Hf3CO2 (I4/mmm)

This crystal was built from Hf3CN2 (I4/mmm; itself made from HfN by substitution) by replacing N by O.

The geometry is from r2SCAN (our DFT code, 500 eV cutoff) under symmetry constraints. Values from PBEsol (our DFT code) follow a separate relaxation.

Computing times, on virtual CPUs of a shared AMD EPYC server
Method | k-points | One run
r2SCAN (our DFT code) | 11×11×11 | 74 s on 1 CPU
PBEsol (our DFT code) | 11×11×11 | 42 s on 1 CPU
rSCAN (VASP) | 11×11×11 | not given
HSE06 (our DFT code) | 9×9×9 | 47 s on 8 CPUs
One run is the wall time to compute the 6-atom cell from scratch, at fixed geometry with those k-points, plus any analysis of its bands, orbitals and charges, which differs between methods.

The formation energy's elemental references include diamond-cubic C. The plasma energy is the unscreened one, from the bands' slopes on the Fermi surface, which was sampled on a fine grid of its own, and not on the k-mesh. It is not the plasmon's energy, which is shifted by transitions between bands. Among metals that have been measured, Drude fits to optical data mostly come within 10% of such values for simple and noble metals. They are up to about 40% lower for transition metals and their compounds, and lower still for strongly correlated ones. The mean over directions is a root mean square, and can be far from the value in any one direction: here the values in the basal plane and along c differ by a factor of up to 1.9. Spin-orbit coupling can matter with Hf: in tests on metals with 5d elements, it lowered the plasma energy by 5% typically and 17% at most. The product ρλ of resistivity and mean free path follows from the Fermi surface alone, which was sampled on a fine grid of its own, and not on the k-mesh. It assumes one mean free path λ for all electrons, and gives neither ρ nor λ by itself. The smaller it is, the less resistivity a thin film's or wire's surfaces add. As a guide to real films it is rough: among metals that have been measured, fits to resistivity against thickness match it for some, and are larger for most, at times tenfold. The mean over directions is a harmonic one, and can be far from the value in any one direction: here the values in the basal plane and along c differ by a factor of up to 2.5. Spin-orbit coupling can matter with Hf: in tests on W and Pt, it raised ρλ by 10 to 25%.

Property | r2SCAN | PBEsol
Formation energy (eV/atom) | −1.934 | −1.881
Volume per atom (Å³) | 12.07 | 11.80
Drude plasma energy (mean over directions), in eV | 6.56 | 7.14
Resistivity times mean free path, ρλ (mean over directions), in 10⁻¹⁶ Ω m² | 9.46 | 7.74

It has no band gap in r2SCAN, and the states at the Fermi level are mainly Hf d. It has none in HSE06 either. In VASP, PBEsol gives a Drude plasma energy (mean over directions) of 7.64 eV (while in our DFT code it gives 7.14 eV) and a resistivity times mean free path, ρλ (mean over directions) of 7.09 × 10⁻¹⁶ Ω m² (while in our DFT code it gives 7.74 × 10⁻¹⁶ Ω m²).

At 0 K, PBEsol finds an imaginary vibration in a supercell of 384 atoms, which may only come from too few k-points, though PBEsol in the program VASP finds no imaginary vibration at the zone centre.

Tetragonal, I4/mmm (No. 139), with a = 3.234 Å, c = 13.847 Å
C 2b (0, 0, 1/2)
O 4e (0, 0, 0.1728)
Hf 2a (0, 0, 0), 4e (0, 0, 0.3450)